Crystal record: YLuH4 (P4/mmm)

YLuH4 was modelled from LuH2 (Fm-3m) by making a 1 + 1 superlattice of Lu and Y (001) planes.

Method
r2SCAN: meta-GGA DFT (our DFT code), gave the structure
HSE06: hybrid DFT (our DFT code), relaxed for itself

Computing times, on virtual CPUs of a shared AMD EPYC server
Method | k-points | One run
r2SCAN (our DFT code) | 10×10×7 | 26 s on 1 CPU
rMS-RPBEl (VASP) | 10×10×7 | not given
r2SCAN+D3(BJ)-ATM (our DFT code) | 10×10×7 | 12 s on 1 CPU
HISS+SOC (our DFT code) | 10×10×7 | 69 s on 12 CPUs
HSE06 (our DFT code) | 10×10×7 | 25 s on 4 CPUs
One run is the wall time to compute the 6-atom cell from scratch, at fixed geometry with those k-points, plus any analysis of its bands, orbitals and charges, which differs between methods.

The plasma energy is the unscreened one, from the bands' slopes on the Fermi surface, which was sampled on a fine grid of its own, and not on the k-mesh. It is not the plasmon's energy, which is shifted by transitions between bands. Among metals that have been measured, Drude fits to optical data mostly come within 10% of such values for simple and noble metals. They are up to about 40% lower for transition metals and their compounds, and lower still for strongly correlated ones. The mean over directions is a root mean square. The resistivity is only the part that phonons cause in a perfect, ordered crystal, by the Boltzmann equation with harmonic phonons and no thermal expansion. In tests, half of 74 compounds measured 1.1 to 2 times r2SCAN's value, or 1.2 to 2.1 times PBEsol's, in part from their defects. A quarter measured more, carbides often several times as much, and a few about a third less than was computed. The mean over directions is the inverse of the mean conductivity, and is near a polycrystal's value. HSE06 tends to make a metal's bands too wide and its moments too large, so a GGA is often nearer to measurement.

Structure
Tetragonal, P4/mmm (No. 123), with a = 3.600 Å, c = 5.111 Å
H 4i (0, 1/2, 0.261)
Y 1a (0, 0, 0)
Lu 1d (1/2, 1/2, 1/2)

Stability
At 0 K, r2SCAN finds no imaginary vibration in a supercell of 192 atoms.

Properties
Formation energy (eV/atom): r2SCAN gives −0.786, HSE06 gives −0.770
Volume per atom (Å³): r2SCAN gives 11.04, HSE06 gives 11.10
Resistivity from phonons at 300 K (mean over directions), in μΩ cm: r2SCAN gives 16.0
Drude plasma energy (mean over directions), in eV: r2SCAN gives 4.87

It has no band gap in r2SCAN, and the states at the Fermi level are mainly Y d and Lu d. It has none in HISS+SOC or HSE06 either.